Crystal record: Nb4Co3Ni3Ti2 (Pm)

Nb4Co3Ni3Ti2 was built from Nb2Co3Al (P63/mmc) by replacing 50% of the Co by Ni in an ordered pattern, then replacing Al by Ti.

The DFT code relaxed the cell in r2SCAN, with the DFT code's soft PAW datasets, plane waves to 500 eV, Gaussian smearing of 0.1 eV. A copy was also relaxed with the hybrid HSE06, PBEsol and the machine-learned potential PET-OMat-S.

Computing times, on virtual CPUs of a shared AMD EPYC server
Method | k-points | One run
r2SCAN | 7×7×4 | 3.6 min on 1 CPU
PBEsol | 7×7×4 | 1.8 min on 1 CPU
r2SCAN (second run) | 7×7×4 | 3.1 min on 1 CPU
HSE06 | 7×7×4 | 2.3 min on 8 CPUs
PET-OMat-S | n/a | under 1 s on 1 CPU
One run is the wall time to compute the 12-atom cell from scratch, at fixed geometry with those k-points, plus any analysis of its bands, orbitals and charges, which differs between methods.

The properties listed below are for a state with no moment on Co or Ni. HSE06 tends to make a metal's bands too wide and its moments too large, so a GGA is often nearer to measurement. The density of states is a broadened average over interpolated bands, and can be 20% or more from the value at the Fermi level itself.

data_Nb4Co3Ni3Ti2
_symmetry_space_group_name_H-M 'Pm'
_symmetry_Int_Tables_number 6
_cell_length_a 4.929
_cell_length_b 7.687
_cell_length_c 4.948
_cell_angle_alpha 90
_cell_angle_beta 119.69
_cell_angle_gamma 90
loop_
_atom_site_label
_atom_site_fract_x
_atom_site_fract_y
_atom_site_fract_z
Ti1 0.9975 0.2482 0.9993
Ni1 0.8255 0.5 0.176
Ni2 0.1759 0 0.8256
Co1 0.6489 0 0.8222
Ni3 0.3478 0.5 0.1738
Co2 0.8227 0.5 0.6486
Co3 0.1757 0 0.3504
Nb1 0.3354 0.3142 0.6658
Nb2 0.669 0.1826 0.3367

Property | r2SCAN | HSE06 | PBEsol | PET-OMat-S
Formation energy (eV/atom) | −0.187 | −0.029 | −0.268 | −0.248
Volume per atom (Å³) | 13.57 | 13.47 | 13.32 | 13.87
Bulk modulus (GPa) | n/a | n/a | n/a | 177
Density of states within 0.4 eV of E_F (states/eV per atom) | 1.17 | 0.79 | 1.25 | n/a

It has no band gap in r2SCAN, and the states at the Fermi level are mainly Nb d and Co d. It has none in HSE06 either.

At 0 K, PET-OMat-S finds no imaginary vibration in a supercell of 48 atoms.